Relaxed structures: UNi4Al

One point defect at a time was put into UNi4Al: Ni-on-Al antisite; U-on-Ni antisite. The perfect cell has 24 atoms. In each cell the atoms and the lattice relaxed.

UNi4Al (F-43m), relaxed in r2SCAN+rVV10:
{"group": "F-43m", "cell": {"a": 6.794}, "sites": [["Al", "4d", 0.25, 0.25, 0.75], ["Ni", "16e", 0.1236, 0.1236, 0.1236], ["U", "4b", 0, 0, 0.5]]}

A neutral Ni-on-Al antisite in UNi4Al (F-43m), 24-atom cell, relaxed in r2SCAN:
{"group": "P-43m", "cell": {"a": 6.787}, "sites": [["Al", "3d", 0, 0, 0.5], ["Ni", "1b", 0.5, 0.5, 0.5], ["Ni", "4e", 0.1248, 0.1248, 0.8752], ["Ni", "12i", 0.1236, 0.3716, 0.6284], ["U", "4e", 0.2616, 0.2616, 0.2616]]}

A neutral Ni-on-Al antisite in UNi4Al (F-43m), 24-atom cell, relaxed in PBEsol:
{"group": "P-43m", "cell": {"a": 6.763}, "sites": [["Al", "3d", 0, 0, 0.5], ["Ni", "1b", 0.5, 0.5, 0.5], ["Ni", "4e", 0.1248, 0.1248, 0.8752], ["Ni", "12i", 0.124, 0.372, 0.628], ["U", "4e", 0.2611, 0.2611, 0.2611]]}

A neutral Ni-on-Al antisite in UNi4Al (F-43m), 24-atom cell, relaxed in r2SCAN+rVV10:
{"group": "P-43m", "cell": {"a": 6.765}, "sites": [["Al", "3d", 0, 0, 0.5], ["Ni", "1b", 0.5, 0.5, 0.5], ["Ni", "4e", 0.1248, 0.1248, 0.8752], ["Ni", "12i", 0.1238, 0.3717, 0.6283], ["U", "4e", 0.2614, 0.2614, 0.2614]]}

A neutral U-on-Ni antisite in UNi4Al (F-43m), 24-atom cell, relaxed in r2SCAN:
{"group": "R3m", "cell": {"a": 9.565, "c": 12.475}, "sites": [["Al", "3a", 0, 0, 0.7595], ["Al", "9b", 0.1778, 0.3556, 0.0712], ["Ni", "9b", 0.0362, 0.5181, 0.1304], ["Ni", "9b", 0.0843, 0.1687, 0.2953], ["Ni", "9b", 0.1699, 0.085, 0.9305], ["Ni", "18c", 0.0811, 0.4141, 0.3077], ["U", "3a", 0, 0, 0.0996], ["U", "3a", 0, 0, 0.5225], ["U", "9b", 0.1795, 0.3591, 0.8301]]}

A neutral U-on-Ni antisite in UNi4Al (F-43m), 24-atom cell, relaxed in PBEsol:
{"group": "R3m", "cell": {"a": 9.54, "c": 12.367}, "sites": [["Al", "3a", 0, 0, 0.7588], ["Al", "9b", 0.1773, 0.3546, 0.0733], ["Ni", "9b", 0.0339, 0.517, 0.1298], ["Ni", "9b", 0.0842, 0.1684, 0.2949], ["Ni", "9b", 0.1698, 0.0849, 0.9316], ["Ni", "18c", 0.0812, 0.4142, 0.3065], ["U", "3a", 0, 0, 0.1002], ["U", "3a", 0, 0, 0.5208], ["U", "9b", 0.179, 0.358, 0.8307]]}

A neutral U-on-Ni antisite in UNi4Al (F-43m), 24-atom cell, relaxed in r2SCAN+rVV10:
{"group": "R3m", "cell": {"a": 9.538, "c": 12.413}, "sites": [["Al", "3a", 0, 0, 0.7593], ["Al", "9b", 0.1776, 0.3552, 0.072], ["Ni", "9b", 0.0347, 0.5174, 0.13], ["Ni", "9b", 0.0843, 0.1686, 0.2954], ["Ni", "9b", 0.1699, 0.0849, 0.9311], ["Ni", "18c", 0.0813, 0.4141, 0.307], ["U", "3a", 0, 0, 0.1002], ["U", "3a", 0, 0, 0.5219], ["U", "9b", 0.1791, 0.3582, 0.8303]]}
